Relaxed structures: GeSi3O8

One point defect at a time was put into GeSi3O8: Si vacancy (site 1 of 2); Ge-on-Si antisite (site 1 of 2); Li interstitial. The perfect cell has 24 atoms. Its lattice was held, and the atoms relaxed.

A neutral Ge-on-Si antisite (site 1 of 2) in GeSi3O8 (Cmmm), 24-atom cell, relaxed in PBEsol (VASP):
24
Lattice="5.9871 0 0 0 -6.0329 0 -2.9936 3.0165 -5.4742" pbc="T T T"
O 2.994 -1.12 -5.464
O 2.994 1.12 -5.464
Ge 0 -3.016 -4.084
Si 2.994 0 -4.083
O -1.847 -3.016 -4.042
O 1.847 -3.016 -4.042
O -1.181 0 -4.043
O 1.181 0 -4.043
O 0 -4.223 -2.665
Si 2.994 -3.016 -2.725
O 0 -1.81 -2.665
O 2.994 -1.169 -2.747
Si 0 0 -2.724
O 2.994 1.169 -2.747
Si 0 -3.016 -1.364
O 1.802 -3.016 -1.436
O 4.185 -3.016 -1.436
O 1.193 0 -1.426
Si 2.994 0 -1.419
O 4.795 0 -1.426
O 2.994 -4.883 -0.074
O 2.994 -1.15 -0.074
Ge 2.994 -3.016 -0.009
Ge 0 0 -0.012

A neutral Li interstitial in GeSi3O8 (Cmmm), 24-atom cell, relaxed in PBEsol (VASP):
{"group": "C2", "cell": {"a": 8.5, "b": 10.948, "c": 5.987, "beta": 134.78}, "sites": [["Ge", "4c", 0.244, 0.2453, 0.9897], ["Li", "2b", 0, 0.8666, 0.5], ["O", "4c", 0.0539, 0.5011, 0.3167], ["O", "4c", 0.0544, 0.9932, 0.3167], ["O", "4c", 0.0661, 0.2461, 0.3288], ["O", "4c", 0.0703, 0.7516, 0.3324], ["O", "4c", 0.2205, 0.3829, 0.1732], ["O", "4c", 0.2369, 0.1131, 0.189], ["O", "4c", 0.2411, 0.613, 0.194], ["O", "4c", 0.2488, 0.8823, 0.1971], ["Si", "4c", 0.2345, 0.3762, 0.4982], ["Si", "4c", 0.2432, 0.4988, 0.992], ["Si", "4c", 0.2486, 0.1203, 0.4976]]}
